Relaxed structures: Ba2GeSe2Te2

In Ba2GeSe2Te2, a fraction x of the Te atoms was replaced by S. Every composition used one cell of 14 atoms with 4 of these sites, and the atoms and the lattice relaxed.

Ba2GeSe2Te2 (P21/m), relaxed in r2SCAN (VASP):
{"group": "P2_1/m", "cell": {"a": 7.516, "b": 7.264, "c": 9.369, "beta": 108.24}, "sites": [["Ba", "2e", 0.2186, 0.75, 0.5542], ["Ba", "2e", 0.2285, 0.75, 0.0563], ["Ge", "2e", 0.2153, 0.25, 0.3012], ["Se", "4f", 0.0069, 0.5026, 0.2461], ["Te", "2e", 0.3854, 0.25, 0.5865], ["Te", "2e", 0.3955, 0.25, 0.1072]]}

Ba2GeSe2Te2 (P21/m), relaxed in PBEsol (VASP):
{"group": "P2_1/m", "cell": {"a": 7.345, "b": 7.123, "c": 9.23, "beta": 108.44}, "sites": [["Ba", "2e", 0.2213, 0.75, 0.5562], ["Ba", "2e", 0.2233, 0.75, 0.055], ["Ge", "2e", 0.2154, 0.25, 0.303], ["Se", "4f", 0.0004, 0.5074, 0.2473], ["Te", "2e", 0.3889, 0.25, 0.5934], ["Te", "2e", 0.3902, 0.25, 0.1001]]}

Ba4Ge2Se4Te3S (Pm), relaxed in PBEsol (VASP):
{"group": "Pm", "cell": {"a": 7.153, "b": 7.109, "c": 9.225, "beta": 108.24}, "sites": [["Ba", "1a", 0.732, 0, 0.9411], ["Ba", "1a", 0.7873, 0, 0.4448], ["Ba", "1b", 0.2067, 0.5, 0.5465], ["Ba", "1b", 0.2369, 0.5, 0.0593], ["Ge", "1a", 0.2238, 0, 0.2836], ["Ge", "1b", 0.7923, 0.5, 0.7062], ["S", "1a", 0.4213, 0, 0.1414], ["Se", "2c", 0.0025, 0.2366, 0.7642], ["Se", "2c", 0.9994, 0.2549, 0.2315], ["Te", "1a", 0.3747, 0, 0.5782], ["Te", "1b", 0.5914, 0.5, 0.893], ["Te", "1b", 0.6298, 0.5, 0.4144]]}

Ba2GeSe2TeS (Pm), unstable to distortion according to a learned potential, relaxed in PBEsol (VASP):
{"group": "Pm", "cell": {"a": 7.108, "b": 7.106, "c": 9.049, "beta": 108.62}, "sites": [["Ba", "1a", 0.7676, 0, 0.9369], ["Ba", "1a", 0.7862, 0, 0.4524], ["Ba", "1b", 0.2279, 0.5, 0.5562], ["Ba", "1b", 0.2851, 0.5, 0.0675], ["Ge", "1a", 0.2028, 0, 0.2949], ["Ge", "1b", 0.7708, 0.5, 0.701], ["S", "1b", 0.589, 0.5, 0.861], ["S", "1b", 0.6071, 0.5, 0.4459], ["Se", "2c", 0.0019, 0.2489, 0.7614], ["Se", "2c", 0.9938, 0.266, 0.2347], ["Te", "1a", 0.3717, 0, 0.5906], ["Te", "1a", 0.4003, 0, 0.1013]]}

Ba4Ge2Se4TeS3 (Pm), unstable to distortion according to a learned potential, relaxed in PBEsol (VASP):
{"group": "Pm", "cell": {"a": 6.857, "b": 7.02, "c": 9.06, "beta": 108.24}, "sites": [["Ba", "1a", 0.7194, 0, 0.932], ["Ba", "1a", 0.7917, 0, 0.4526], ["Ba", "1b", 0.2121, 0.5, 0.5474], ["Ba", "1b", 0.3027, 0.5, 0.0741], ["Ge", "1a", 0.2081, 0, 0.2736], ["Ge", "1b", 0.7815, 0.5, 0.7115], ["S", "1a", 0.4271, 0, 0.1393], ["S", "1b", 0.5729, 0.5, 0.8564], ["S", "1b", 0.6304, 0.5, 0.4541], ["Se", "2c", 0.0082, 0.2397, 0.7746], ["Se", "2c", 0.99, 0.2667, 0.2186], ["Te", "1a", 0.3578, 0, 0.5724]]}
